Relaxed structures: In5Al2PAs6

One point defect at a time was put into In5Al2PAs6: As vacancy (site 1 of 6); As interstitial; H interstitial. The perfect cell has 28 atoms. Its lattice was held, and the atoms relaxed.

A neutral As vacancy (site 1 of 6) in In5Al2PAs6 (Imm2), 28-atom cell, relaxed in r2SCAN:
27
Lattice="-4.2085 -4.2084 0 4.2085 -4.2084 0 -2.1042 2.1042 20.8553" pbc="T T T"
As 0.185 -4.211 0.034
Al -0.31 -6.392 1.152
Al -0.312 -2.029 1.153
As -2.392 -2.19 2.536
As 1.818 -2.022 2.531
In 1.886 -4.208 4.075
In -2.259 -4.213 4.239
As -0.211 -0.002 5.734
As -0.128 -4.21 5.773
In -0.101 -6.331 7.344
In -0.102 -2.089 7.346
P -2.193 -2.113 8.845
P 2.017 -2.098 8.844
In -2.135 -4.211 10.345
In 2.068 -4.209 10.33
As -0.013 -4.203 11.939
As -0.021 -0.008 11.934
In -4.146 -2.107 13.513
In 0.055 -2.104 13.539
As -2.016 -6.312 15.128
As -2.043 -2.107 15.131
In -1.944 -4.214 16.724
In -1.942 0.004 16.719
As -4.045 -4.345 18.379
As 0.167 -4.073 18.374
Al -3.543 -2.105 19.138
Al 0.549 -2.105 20.21

A neutral As vacancy (site 1 of 6) in In5Al2PAs6 (Imm2), 28-atom cell, relaxed in PBEsol:
27
Lattice="-4.2003 -4.2003 0 4.2003 -4.2003 0 -2.1002 2.1002 20.7472" pbc="T T T"
As 0.217 -4.203 0.03
Al -0.297 -6.399 1.116
Al -0.301 -2.006 1.117
As -2.378 -2.19 2.504
As 1.823 -2.014 2.497
In 1.887 -4.2 4.03
In -2.236 -4.207 4.211
As -0.112 -4.201 5.74
As -0.205 -0.002 5.687
In -0.097 -6.324 7.302
In -0.098 -2.08 7.305
P -2.187 -2.11 8.796
P 2.016 -2.093 8.796
In -2.133 -4.202 10.291
In 2.059 -4.201 10.274
As -0.018 -4.192 11.883
As -0.027 -0.01 11.876
In -4.15 -2.103 13.449
In 0.048 -2.099 13.484
As -2.019 -6.299 15.069
As -2.054 -2.103 15.065
In -1.969 -4.201 16.662
In -1.966 -0.002 16.654
As 0.141 -4.046 18.306
As 0.135 -0.155 18.313
Al -3.525 -2.1 19.031
Al 0.58 -2.103 20.118

A neutral As interstitial in In5Al2PAs6 (Imm2), 28-atom cell, spin-polarized, relaxed in r2SCAN:
29
Lattice="-4.2085 -4.2084 0 4.2085 -4.2084 0 -2.1042 2.1042 20.8553" pbc="T T T"
As -4.164 -4.172 0.209
As -0.058 -4.018 0.189
Al -0.004 -6.197 1.445
Al -0.093 -2.006 1.571
As -2.12 -6.254 2.759
As -2.178 -2.009 2.843
In -2.127 -4.163 4.325
In 2.1 -4.11 4.365
As -4.208 -4.19 5.889
As -0.019 -4.186 5.862
In 0.028 -6.286 7.406
In 0.007 -2.104 7.4
P 2.118 -2.119 8.826
P -2.076 -2.116 8.85
In -2.106 -4.236 10.268
In -2.027 -0.007 10.269
As 0.044 -4.353 11.736
As -4.166 -4.245 11.863
In 0.064 -2.267 13.226
In -4.095 -2.135 13.425
As 2.108 -2.139 14.829
As -1.918 -2.115 14.893
In -2.189 -4.231 16.398
In -1.841 0.054 16.451
As -4.031 -0.961 17.304
As -4.127 -4.191 18.235
As -0.855 -3.904 19.059
Al -4.205 -2.068 19.61
Al 0.055 -1.856 19.797

A neutral As interstitial in In5Al2PAs6 (Imm2), 28-atom cell, spin-polarized, relaxed in PBEsol (doubtful):
29
Lattice="-4.2003 -4.2003 0 4.2003 -4.2003 0 -2.1002 2.1002 20.7472" pbc="T T T"
As -4.163 -4.226 0.17
As -0.039 -4.05 0.183
Al -0.003 -6.239 1.397
Al -0.093 -2.043 1.572
As -2.106 -6.274 2.734
As -2.186 -2.042 2.825
In -2.12 -4.189 4.302
In 2.094 -4.13 4.338
As -0.018 -4.182 5.836
As -4.2 -4.191 5.858
In 0.03 -6.279 7.372
In 0.008 -2.102 7.37
P -2.084 -6.3 8.787
P -2.072 -2.096 8.811
In -2.099 -4.207 10.221
In -2.026 0.011 10.224
As 0.043 -4.318 11.694
As -4.157 -4.205 11.809
In 0.071 -2.224 13.169
In -4.085 -2.107 13.376
As -2.091 -6.262 14.785
As -1.91 -1.99 14.825
In -2.146 -4.108 16.301
In -1.864 0.154 16.435
As -4.013 -1.042 17.169
As -4.087 -4.194 18.137
As -0.954 -3.967 18.939
Al -4.173 -2.091 19.512
Al 0.041 -1.915 19.647

A neutral H interstitial in In5Al2PAs6 (Imm2), 28-atom cell, spin-polarized, relaxed in r2SCAN:
29
Lattice="-4.2085 -4.2084 0 4.2085 -4.2084 0 -2.1042 2.1042 20.8553" pbc="T T T"
As -4.077 -4.186 0.132
As 0.131 -4.231 0.129
Al 0.095 -2.105 1.443
Al 0.138 -6.312 1.485
As -2.006 -6.314 2.745
As -1.986 -2.103 2.786
In -2.046 -4.221 4.327
In 2.171 -4.196 4.334
As -4.152 -4.205 5.879
As 0.05 -4.212 5.864
In 0.002 -6.305 7.419
In -0.005 -2.112 7.412
P -2.111 -2.092 8.867
P 2.094 -2.116 8.86
In -2.168 -4.21 10.281
In 2.088 -4.206 10.332
As -0.072 -4.208 11.82
As -0.025 0.001 11.897
In -4.332 -2.065 13.398
In -0.125 -2.142 13.398
As 1.979 -2.203 14.961
As -2.229 -2.004 14.961
In -2.363 -4.208 16.307
In -1.997 0 16.642
H -0.852 -4.204 17.503
As -4.126 -4.21 18.251
As 0.396 -4.209 18.528
Al -4.071 -2.166 19.669
Al 0.138 -2.045 19.67

A neutral H interstitial in In5Al2PAs6 (Imm2), 28-atom cell, spin-polarized, relaxed in PBEsol:
29
Lattice="-4.2003 -4.2003 0 4.2003 -4.2003 0 -2.1002 2.1002 20.7472" pbc="T T T"
As -4.099 -4.177 0.129
As 0.102 -4.224 0.126
Al 0.075 -2.102 1.43
Al 0.107 -6.299 1.481
As -2.025 -6.302 2.733
As -2.002 -2.1 2.768
In -2.047 -4.212 4.302
In 2.163 -4.189 4.307
As -4.145 -4.198 5.847
As 0.051 -4.204 5.832
In 0.025 -6.294 7.378
In 0.019 -2.109 7.371
P -2.083 -6.313 8.812
P -2.081 -2.09 8.818
In -2.126 -4.203 10.221
In 2.118 -4.2 10.267
As -4.188 -4.203 11.827
As -0.029 -4.199 11.759
In -4.232 -2.067 13.321
In -0.03 -2.135 13.326
As 2.069 -2.188 14.886
As -2.134 -2.006 14.883
In -2.459 -4.197 16.207
In -2.034 0.002 16.546
H -0.984 -4.2 17.513
As -4.177 -4.2 18.165
As 0.336 -4.2 18.404
Al -4.097 -2.167 19.57
Al 0.105 -2.033 19.57
